Relaxed structures: Nb3S2

In Nb3S2, every Nb atom was replaced by Sb or W. Each began in the structure of Nb3S2, and the atoms and the lattice relaxed within its symmetry.

Nb3S2 (I4/mmm), relaxed in rVV10 (our DFT code):
{"group": "I4/mmm", "cell": {"a": 3.374, "c": 16.003}, "sites": [["Nb", "2a", 0, 0, 0], ["Nb", "4e", 0, 0, 0.3974], ["S", "4e", 0, 0, 0.1665]]}

Nb3S2 (I4/mmm), relaxed in LDA (VASP):
{"group": "I4/mmm", "cell": {"a": 3.319, "c": 14.735}, "sites": [["Nb", "2a", 0, 0, 0], ["Nb", "4e", 0, 0, 0.3872], ["S", "4e", 0, 0, 0.1764]]}

Nb3S2 (I4/mmm), relaxed in vdW-DF2 (VASP):
{"group": "I4/mmm", "cell": {"a": 3.422, "c": 16.799}, "sites": [["Nb", "2a", 0, 0, 0], ["Nb", "4e", 0, 0, 0.4019], ["S", "4e", 0, 0, 0.1608]]}

Nb3S2 (I4/mmm), relaxed in optB88-vdW (CP2K):
{"group": "I4/mmm", "cell": {"a": 3.351, "c": 15.752}, "sites": [["Nb", "2a", 0, 0, 0], ["Nb", "4e", 0, 0, 0.3964], ["S", "4e", 0, 0, 0.1679]]}

Sb3S2 (I4/mmm), unstable to distortion according to a learned potential, relaxed in rVV10 (our DFT code):
{"group": "I4/mmm", "cell": {"a": 3.888, "c": 16.905}, "sites": [["S", "4e", 0, 0, 0.1781], ["Sb", "2a", 0, 0, 0], ["Sb", "4e", 0, 0, 0.3626]]}

Sb3S2 (I4/mmm), unstable to distortion according to a learned potential, relaxed in LDA (VASP):
{"group": "I4/mmm", "cell": {"a": 3.762, "c": 16.169}, "sites": [["S", "4e", 0, 0, 0.1799], ["Sb", "2a", 0, 0, 0], ["Sb", "4e", 0, 0, 0.3649]]}

Sb3S2 (I4/mmm), unstable to distortion according to a learned potential, relaxed in optB88-vdW (CP2K):
{"group": "I4/mmm", "cell": {"a": 3.924, "c": 16.83}, "sites": [["S", "4e", 0, 0, 0.1804], ["Sb", "2a", 0, 0, 0], ["Sb", "4e", 0, 0, 0.3594]]}

W3S2 (I4/mmm), relaxed in r2SCAN+rVV10 (our DFT code):
{"group": "I4/mmm", "cell": {"a": 2.913, "c": 19.527}, "sites": [["S", "4e", 0, 0, 0.1726], ["W", "2a", 0, 0, 0], ["W", "4e", 0, 0, 0.3951]]}

W3S2 (I4/mmm), relaxed in rVV10 (our DFT code):
{"group": "I4/mmm", "cell": {"a": 2.952, "c": 19.743}, "sites": [["S", "4e", 0, 0, 0.1734], ["W", "2a", 0, 0, 0], ["W", "4e", 0, 0, 0.3954]]}

W3S2 (I4/mmm), relaxed in LDA (VASP):
{"group": "I4/mmm", "cell": {"a": 2.903, "c": 18.975}, "sites": [["S", "4e", 0, 0, 0.1737], ["W", "2a", 0, 0, 0], ["W", "4e", 0, 0, 0.3951]]}

W3S2 (I4/mmm), relaxed in vdW-DF2 (VASP):
{"group": "I4/mmm", "cell": {"a": 2.997, "c": 20.428}, "sites": [["S", "4e", 0, 0, 0.1702], ["W", "2a", 0, 0, 0], ["W", "4e", 0, 0, 0.3972]]}

W3S2 (I4/mmm), relaxed in optB88-vdW (CP2K):
{"group": "I4/mmm", "cell": {"a": 2.936, "c": 19.539}, "sites": [["S", "4e", 0, 0, 0.1736], ["W", "2a", 0, 0, 0], ["W", "4e", 0, 0, 0.395]]}

W3S2 (I4/mmm), held on the lattice of Nb3S2, relaxed in r2SCAN+rVV10 (our DFT code):
{"group": "I4/mmm", "cell": {"a": 3.339, "c": 15.521}, "sites": [["S", "4e", 0, 0, 0.16], ["W", "2a", 0, 0, 0], ["W", "4e", 0, 0, 0.4137]]}

W3S2 (I4/mmm), held on the lattice of Nb3S2, relaxed in rVV10 (our DFT code):
{"group": "I4/mmm", "cell": {"a": 3.374, "c": 16.001}, "sites": [["S", "4e", 0, 0, 0.1594], ["W", "2a", 0, 0, 0], ["W", "4e", 0, 0, 0.4136]]}

W3S2 (I4/mmm), held on the lattice of Nb3S2, relaxed in LDA (VASP):
{"group": "I4/mmm", "cell": {"a": 3.319, "c": 14.739}, "sites": [["S", "4e", 0, 0, 0.1659], ["W", "2a", 0, 0, 0], ["W", "4e", 0, 0, 0.4085]]}

W3S2 (I4/mmm), held on the lattice of Nb3S2, relaxed in vdW-DF2 (VASP):
{"group": "I4/mmm", "cell": {"a": 3.422, "c": 16.8}, "sites": [["S", "4e", 0, 0, 0.1542], ["W", "2a", 0, 0, 0], ["W", "4e", 0, 0, 0.4193]]}

W3S2 (I4/mmm), held on the lattice of Nb3S2, relaxed in optB88-vdW (CP2K):
{"group": "I4/mmm", "cell": {"a": 3.351, "c": 15.75}, "sites": [["S", "4e", 0, 0, 0.16], ["W", "2a", 0, 0, 0], ["W", "4e", 0, 0, 0.4144]]}
